Hexagonal V3Fe3Sn2 from first principles

V3Fe3Sn2 was derived from Cr3Fe3Sn2 (P-6m2; itself made from Mn3Sn by substitution) by replacing Cr by V.

How was it computed?
We optimised the atoms and lattice with plane-wave PBE in VASP, keeping the symmetry. For comparison we relaxed it with the machine-learned potential MACE-MPA-0, r2SCAN (our DFT code) and PBEsol (our DFT code).

Computing times, on virtual CPUs of a shared Intel Xeon (Granite Rapids) server
Method | k-points | One run
PBE (VASP) | 8×8×9 | not given
PBEsol (our DFT code) | 8×8×9 | 2.1 min on 2 CPUs
r2SCAN (our DFT code) | 8×8×9 | 2.1 min on 4 CPUs
MACE-MPA-0 | n/a | under 1 s on 1 CPU
One run is the wall time to compute the 8-atom cell from scratch, at fixed geometry with those k-points, plus any analysis of its bands, orbitals and charges, which differs between methods.

The density of states is a broadened average over interpolated bands, and can be 20% or more from the value at the Fermi level itself. The spins were started parallel, and another order may lie lower.

Where are the atoms?
The crystal is hexagonal (P-6m2). Its primitive cell in extended XYZ format, in Å:
8
Lattice="5.563 0 0 -2.7815 4.8177 0 0 0 4.3938" pbc="T T T"
V 2.781 3.384 2.197
V 1.242 0.717 2.197
V 4.321 0.717 2.197
Fe 0 1.425 0
Fe 1.548 4.105 0
Fe -1.548 4.105 0
Sn 2.781 1.606 0
Sn 0 3.212 2.197

What does the calculation predict?
Property | Method and value
Formation energy (eV/atom) | PBE gives 0.007, MACE-MPA-0 gives 0.036, r2SCAN gives 0.032, PBEsol gives −0.020
Spin moment per atom (μB) | PBE gives 0.68, r2SCAN gives 0.85, PBEsol gives 0.64
Volume per atom (Å³) | PBE gives 14.72, MACE-MPA-0 gives 14.81, r2SCAN gives 14.73, PBEsol gives 14.02
Density of states at E_F (states/eV per atom) | PBE gives 0.82, r2SCAN gives 0.73, PBEsol gives 0.80

It has no band gap in PBE, and the states at the Fermi level are mainly V d and Fe d.

What is known of its stability?
At 0 K, MACE-MPA-0 finds almost no stiffness against one strain.